Relaxed structures: CdSe

In CdSe, one Cd atom in 16 was replaced by Mn, Cu or In. All runs used one cell of 32 atoms, in which the atoms and the lattice relaxed.

Mn substituting for Cd in CdSe (F-43m), 1 in 16, spin-polarized, relaxed in PBEsol (VASP):
{"group": "I-43m", "cell": {"a": 12.145}, "sites": [["Cd", "6b", 0, 0, 0.5], ["Cd", "24g", 0.0006, 0.2482, 0.7518], ["Mn", "2a", 0, 0, 0], ["Se", "8c", 0.119, 0.119, 0.881], ["Se", "24g", 0.1248, 0.3743, 0.6257]]}

Cu substituting for Cd in CdSe (F-43m), 1 in 16, spin-polarized, relaxed in PBEsol (VASP):
{"group": "I-43m", "cell": {"a": 12.094}, "sites": [["Cd", "6b", 0, 0, 0.5], ["Cd", "24g", 0.0021, 0.246, 0.754], ["Cu", "2a", 0, 0, 0], ["Se", "8c", 0.1146, 0.1146, 0.8854], ["Se", "24g", 0.1249, 0.3737, 0.6263]]}
